Relaxed structures: RuCuAl2

Biaxial strain was applied to RuCuAl2 in the (100) plane. Positive strain is tensile. The atoms and the rest of the lattice relaxed, so that the only stress is the imposed one.

RuCuAl2 (P4/mmm), relaxed in PBE (VASP):
{"group": "P4/mmm", "cell": {"a": 3.069, "c": 5.722}, "sites": [["Al", "2g", 0, 0, 0.2583], ["Cu", "1c", 0.5, 0.5, 0], ["Ru", "1d", 0.5, 0.5, 0.5]]}

RuCuAl2 (P4/mmm), relaxed in r2SCAN (VASP):
{"group": "P4/mmm", "cell": {"a": 3.042, "c": 5.672}, "sites": [["Al", "2g", 0, 0, 0.2577], ["Cu", "1c", 0.5, 0.5, 0], ["Ru", "1d", 0.5, 0.5, 0.5]]}

RuCuAl2 (P4/mmm), -1% biaxial strain in the (100) plane, relaxed in PBE (VASP):
{"group": "Pmmm", "cell": {"a": 3.038, "b": 3.1, "c": 5.665}, "sites": [["Al", "2q", 0, 0, 0.2575], ["Cu", "1f", 0.5, 0.5, 0], ["Ru", "1h", 0.5, 0.5, 0.5]]}

RuCuAl2 (P4/mmm), -1% biaxial strain in the (100) plane, relaxed in PBEsol (SIESTA):
{"group": "Pmmm", "cell": {"a": 3.014, "b": 3.076, "c": 5.611}, "sites": [["Al", "2q", 0, 0, 0.2561], ["Cu", "1f", 0.5, 0.5, 0], ["Ru", "1h", 0.5, 0.5, 0.5]]}

RuCuAl2 (P4/mmm), -2% biaxial strain in the (100) plane, relaxed in PBE (VASP):
{"group": "Pmmm", "cell": {"a": 3.007, "b": 3.133, "c": 5.607}, "sites": [["Al", "2q", 0, 0, 0.2567], ["Cu", "1f", 0.5, 0.5, 0], ["Ru", "1h", 0.5, 0.5, 0.5]]}

RuCuAl2 (P4/mmm), -2% biaxial strain in the (100) plane, relaxed in PBEsol (SIESTA):
{"group": "Pmmm", "cell": {"a": 2.983, "b": 3.109, "c": 5.554}, "sites": [["Al", "2q", 0, 0, 0.2554], ["Cu", "1f", 0.5, 0.5, 0], ["Ru", "1h", 0.5, 0.5, 0.5]]}

RuCuAl2 (P4/mmm), -3% biaxial strain in the (100) plane, relaxed in PBE (VASP):
{"group": "Pmmm", "cell": {"a": 2.977, "b": 3.166, "c": 5.55}, "sites": [["Al", "2q", 0, 0, 0.2558], ["Cu", "1f", 0.5, 0.5, 0], ["Ru", "1h", 0.5, 0.5, 0.5]]}

RuCuAl2 (P4/mmm), -3% biaxial strain in the (100) plane, relaxed in LDA (GPAW):
{"group": "Pmmm", "cell": {"a": 2.926, "b": 3.114, "c": 5.437}, "sites": [["Al", "2q", 0, 0, 0.2543], ["Cu", "1f", 0.5, 0.5, 0], ["Ru", "1h", 0.5, 0.5, 0.5]]}

RuCuAl2 (P4/mmm), -3% biaxial strain in the (100) plane, relaxed in r2SCAN (VASP):
{"group": "Pmmm", "cell": {"a": 2.951, "b": 3.134, "c": 5.501}, "sites": [["Al", "2q", 0, 0, 0.2553], ["Cu", "1f", 0.5, 0.5, 0], ["Ru", "1h", 0.5, 0.5, 0.5]]}

RuCuAl2 (P4/mmm), -3% biaxial strain in the (100) plane, relaxed in PBEsol (SIESTA):
{"group": "Pmmm", "cell": {"a": 2.953, "b": 3.144, "c": 5.498}, "sites": [["Al", "2q", 0, 0, 0.2547], ["Cu", "1f", 0.5, 0.5, 0], ["Ru", "1h", 0.5, 0.5, 0.5]]}

RuCuAl2 (P4/mmm), -3% biaxial strain in the (100) plane, other dimensions held, relaxed in PBE (VASP):
{"group": "Pmmm", "cell": {"a": 2.977, "b": 3.069, "c": 5.55}, "sites": [["Al", "2q", 0, 0, 0.2552], ["Cu", "1f", 0.5, 0.5, 0], ["Ru", "1h", 0.5, 0.5, 0.5]]}

RuCuAl2 (P4/mmm), -3% biaxial strain in the (100) plane, other dimensions held, relaxed in PBEsol (SIESTA):
{"group": "Pmmm", "cell": {"a": 2.953, "b": 3.044, "c": 5.498}, "sites": [["Al", "2q", 0, 0, 0.2541], ["Cu", "1f", 0.5, 0.5, 0], ["Ru", "1h", 0.5, 0.5, 0.5]]}
